Relaxed structures: Ca3CdCu2O6

In Ca3CdCu2O6, every Cd atom was replaced by Zn or Hg. Each began in the structure of Ca3CdCu2O6, and the atoms and the lattice relaxed within its symmetry.

Ca3ZnCu2O6 (P2/m), held on the lattice of Ca3CdCu2O6, relaxed in PBE:
{"group": "P2/m", "cell": {"a": 5.073, "b": 4.064, "c": 7.574, "beta": 96.19}, "sites": [["Ca", "1e", 0.5, 0.5, 0], ["Ca", "2n", 0.1768, 0.5, 0.3398], ["Cu", "2m", 0.3277, 0, 0.6665], ["O", "1b", 0, 0.5, 0], ["O", "1c", 0, 0, 0.5], ["O", "2m", 0.3448, 0, 0.1704], ["O", "2n", 0.3293, 0.5, 0.6658], ["Zn", "1a", 0, 0, 0]]}
